Computed properties of Ba3TiSe5 (I4/mcm)

Ba3TiSe5 was derived from Ba3SiO5 (I4/mcm) by replacing O by Se, then replacing Si by Ti.

Structure relaxed by r2SCAN in our DFT code. Also run on that structure: the hybrid HSE06 (VASP). Relaxed separately: PBEsol (our DFT code) and the machine-learned potential MACE-MPA-0+D3(BJ).

Computing times, on virtual CPUs of a shared AMD EPYC server
Method | k-points | One run
r2SCAN (our DFT code) | 4×4×4 | 95 s on 2 CPUs
PBEsol (our DFT code) | 4×4×4 | 70 s on 1 CPU
M06-2X (VASP) | 2×2×2 | not given
HSE06 (VASP) | 2×2×2 | not given
MACE-MPA-0+D3(BJ) | n/a | under 1 s on 1 CPU
One run is the wall time to compute the 18-atom cell from scratch, at fixed geometry with those k-points, plus any analysis of its bands, orbitals and charges, which differs between methods.

Property | r2SCAN | HSE06 | PBEsol | MACE-MPA-0+D3(BJ)
Band gap (eV) | 1.35 | 1.79 | 0.94 | n/a
Formation energy (eV/atom) | −2.059 | n/a | −1.778 | −1.783
Volume per atom (Å³) | 31.15 | n/a | 29.44 | 29.98
Bulk modulus (GPa) | n/a | n/a | 38 | 37
Harmonic-mean electron mass (m_e) | 2.398 | n/a | 1.843 | n/a
Harmonic-mean hole mass (m_e) | 0.55 | n/a | 0.46 | n/a
Shear modulus (GPa) | n/a | n/a | 22 | 21
Debye temperature from elasticity (K) | n/a | n/a | 216 | 213

In r2SCAN the gap is direct; the valence edge is mainly Se p; the conduction edge is mainly Ti d and Ba d. M06-2X typically makes a semiconductor's gap 2.3 eV too wide. The hybrid M06-2X in the program VASP disagrees on the band gap, giving 3.86 eV.

At 0 K, r2SCAN finds no imaginary vibration at the zone centre.

data_Ba3TiSe5
_symmetry_space_group_name_H-M 'I4/mcm'
_symmetry_Int_Tables_number 140
_cell_length_a 8.803
_cell_length_b 8.803
_cell_length_c 14.472
_cell_angle_alpha 90
_cell_angle_beta 90
_cell_angle_gamma 90
loop_
_atom_site_label
_atom_site_fract_x
_atom_site_fract_y
_atom_site_fract_z
Se1 0 0 0
Se2 0.1507 0.3493 0.1511
Ti1 0 0.5 0.25
Ba1 0 0 0.25
Ba2 0.3401 0.1599 0

Ti has 4 Se at 2.36 Å.